Relaxed structures: Sn2Ge6SeTe7

One point defect at a time was put into Sn2Ge6SeTe7: Ge vacancy (site 3 of 6); Sn interstitial. The perfect cell has 32 atoms. Its lattice was held, and the atoms relaxed.

Sn2Ge6SeTe7 (P1), relaxed in PBEsol:
32
Lattice="0 8.3994 0 0.4586 4.1997 -7.4418 -13.7985 -2.0999 0.1573" pbc="T T T"
Te -8.375 6.301 -7.034
Te -8.375 10.501 -7.034
Ge -2.947 6.298 -6.488
Ge -2.947 10.498 -6.488
Te -11.84 4.2 -6.146
Te -11.84 8.4 -6.146
Ge -6.568 4.2 -5.527
Ge -6.568 8.399 -5.527
Te -1.402 4.201 -5.366
Te -1.402 8.401 -5.366
Ge -10.147 2.097 -4.558
Ge -10.147 6.297 -4.558
Te -4.951 2.101 -4.46
Te -4.951 6.301 -4.46
Ge 0.178 2.1 -3.588
Ge 0.178 6.299 -3.588
Te -8.599 4.199 -3.467
Te -8.599 8.399 -3.467
Sn -3.094 4.199 -2.702
Sn -3.094 8.398 -2.702
Te -12.022 2.101 -2.395
Te -12.022 6.3 -2.395
Sn -6.807 2.099 -1.817
Sn -6.807 6.299 -1.817
Se -1.557 2.101 -1.578
Se -1.557 6.3 -1.578
Ge -10.358 0 -0.755
Ge -10.358 4.2 -0.755
Te -5.15 0.001 -0.489
Te -5.15 4.201 -0.489
Ge -13.782 2.098 0.104
Ge -13.782 6.298 0.104

A neutral Ge vacancy (site 3 of 6) in Sn2Ge6SeTe7 (P1), 32-atom cell, relaxed in PBEsol:
31
Lattice="0 8.3994 0 0.4586 4.1997 -7.4418 -13.7985 -2.0999 0.1573" pbc="T T T"
Te -8.385 6.328 -6.981
Te -8.355 10.512 -7.007
Ge -2.819 6.294 -6.663
Ge -2.964 10.506 -6.439
Te -11.846 4.209 -6.121
Te -11.824 8.396 -6.074
Ge -6.909 4.219 -5.68
Ge -6.496 8.368 -5.491
Te -1.406 8.403 -5.35
Te -1.409 4.219 -5.333
Ge -10.102 2.084 -4.643
Ge -10.126 6.277 -4.56
Te -4.955 2.131 -4.396
Te -4.946 6.287 -4.417
Ge -13.406 8.399 -3.702
Ge 0.212 6.294 -3.58
Te -8.645 4.196 -3.399
Te -8.632 8.405 -3.395
Sn -3.21 8.397 -2.792
Sn -3.077 4.178 -2.693
Te -12.006 2.093 -2.388
Te -12.015 6.322 -2.37
Sn -6.758 6.293 -1.898
Sn -6.819 2.092 -1.785
Se -1.552 6.311 -1.556
Se -1.66 2.108 -1.435
Ge -10.295 -0.007 -0.742
Te -5.171 0 -0.439
Te -5.189 4.211 -0.431
Ge -13.772 2.099 0.039
Ge -13.747 6.267 0.097

A neutral Sn interstitial in Sn2Ge6SeTe7 (P1), 32-atom cell, relaxed in PBEsol:
33
Lattice="0 8.3994 0 0.4586 4.1997 -7.4418 -13.7985 -2.0999 0.1573" pbc="T T T"
Ge -13.315 6.337 -7.271
Ge -13.296 10.455 -7.244
Te -8.377 6.55 -6.664
Te -8.369 10.231 -6.664
Ge -2.686 6.278 -6.569
Ge -2.726 10.509 -6.538
Te -11.823 8.415 -5.858
Te -11.865 4.202 -5.838
Sn -6.408 4.2 -5.4
Ge -6.457 8.406 -5.4
Te -1.331 4.194 -5.094
Te -1.288 8.402 -5.117
Ge -10.145 2.119 -4.51
Ge -10.13 6.28 -4.493
Te -4.751 2.038 -4.11
Te -4.751 6.371 -4.125
Ge 0.185 6.3 -3.729
Ge -13.509 8.383 -3.603
Te -8.608 8.405 -3.459
Te -8.6 4.204 -3.096
Sn -3.027 4.198 -2.568
Sn -2.9 8.414 -2.564
Te -12.068 2.131 -2.176
Te -12.068 6.272 -2.161
Sn -6.603 2.132 -1.757
Sn -6.562 6.262 -1.759
Se -1.513 2.152 -1.189
Se -1.501 6.276 -1.165
Ge -10.87 0.009 -0.829
Ge -10.34 4.182 -0.812
Ge -8.321 -0.02 -0.662
Te -4.871 0.006 -0.25
Te -5.027 4.193 -0.191
